Relaxed structures: AgInSe2

Films of AgInSe2 with (110) faces were cut to different thicknesses. Each has the bulk's composition, and bare surfaces. The in-plane lattice was held at the bulk's, and all atoms relaxed.

The (110) surface of AgInSe2 (I-42d), 4.3 Å film, relaxed in LDA (CP2K):
8
Lattice="7.2766 -0.0091 0 -2.3017 6.903 0 0 0 15.1438" pbc="T T F"
Se 4.084 2.542 6.006
Se -1.066 5.88 6.632
In 3.282 0.425 7.151
Ag 6.045 3.213 7.401
Ag 2.406 3.217 7.742
In 6.92 0.421 7.993
Se 2.572 5.875 8.512
Se 0.446 2.546 9.138

The (110) surface of AgInSe2 (I-42d), 6.4 Å film, relaxed in LDA (CP2K):
12
Lattice="7.2766 -0.0091 0 -2.3017 6.903 0 0 0 17.2864" pbc="T T F"
Se 3.671 2.539 6.178
Se -1.129 6.028 6.497
In 3.397 0.238 7.133
Ag 5.766 3.538 7.184
Ag 3.154 2.966 8.643
Se 2.65 5.73 8.617
In -2.299 6.901 8.643
Se 0.372 2.573 8.67
Ag 3.434 0.307 10.103
In 5.819 3.595 10.153
Se -1.102 6.066 10.79
Se 3.722 2.61 11.109

The (110) surface of AgInSe2 (I-42d), 8.6 Å film, relaxed in LDA (CP2K):
16
Lattice="7.2766 -0.0091 0 -2.3017 6.903 0 0 0 19.4289" pbc="T T F"
Se 3.718 2.534 6.045
Se -1.099 6.071 6.535
In 3.398 0.341 7.188
Ag 5.695 3.603 7.161
Ag 2.84 3.156 8.367
Se 0.209 2.589 8.667
Se 2.615 5.841 8.731
In -2.266 6.896 8.678
Se 3.766 2.39 10.698
In -1.115 3.444 10.751
Se -0.942 6.04 10.762
Ag 1.69 6.608 11.062
In 2.247 3.792 12.241
Ag 6.846 0.151 12.267
Se 0.052 2.619 12.894
Se 2.567 5.986 13.384
